Triclinic Fe4As3PSe4 from first principles

Fe4As3PSe4 was derived from FePSe (P21/c) by replacing 75% of the P by As in an ordered pattern.

How was it computed?
We optimised the atoms and lattice with plane-wave HSE06 in VASP. For comparison we relaxed it with r2SCAN (VASP) and the machine-learned potential MACE-MPA-0.

Computing times, on virtual CPUs of a shared Intel Xeon server
Method | k-points | One run
HSE06 (VASP) | 3×3×3 | not given
r2SCAN (VASP) | 5×5×5 | not given
mBJ (VASP) | 5×5×5 | not given
TASK (GPAW) | 5×5×5 | 7.2 min on 4 CPUs
MACE-MPA-0 | n/a | under 1 s on 1 CPU
One run is the wall time to compute the 12-atom cell from scratch, at fixed geometry with those k-points, plus any analysis of its bands, orbitals and charges, which differs between methods. Semilocal runs correct the energies, forces and stresses of HSE06 (VASP) for a coarse k-mesh, and a single run's time leaves them out.

The properties listed below are for a state with no moment on Fe. The formation energy's elemental references include orthorhombic P. The HSE06 k-mesh is coarse, which can put its gap about 0.05 eV off.

Where are the atoms?
The crystal is triclinic (P1). Its primitive cell in POSCAR format:
Fe4As3PSe4
1.0
-2.2589 0.0147 -5.3369
-0.0091 5.8036 -0.0117
5.8452 -0.0095 0.0178
As P Fe Se
3 1 4 4
Direct
0.3553 0.6339 0.1213
0.6444 0.1355 0.3772
0.3551 0.8655 0.6229
0.6463 0.3697 0.8777
0.2276 0.4961 0.7079
0.7764 0.4992 0.2884
0.7752 0.0057 0.7958
0.2218 0.0007 0.2058
0.1579 0.1282 0.8189
0.8425 0.8722 0.1823
0.8394 0.6226 0.6845
0.1582 0.3705 0.3173

What does the calculation predict?
Method | Band gap (eV) | Formation energy (eV/atom) | Volume per atom (Å³) | Bulk modulus (GPa)
HSE06 | 1.24 | −0.042 | 15.07 | n/a
r2SCAN | 0.46 | −0.223 | 15.37 | n/a
MACE-MPA-0 | n/a | −0.330 | 15.42 | 130

In HSE06 the gap is indirect; the conduction edge is mainly Fe d.

What is known of its stability?
At 0 K, MACE-MPA-0 finds no imaginary vibration at the zone centre. Its HSE06 energy of mixing from FePSe and FeAsSe in the P21/c structure is +8 meV/atom.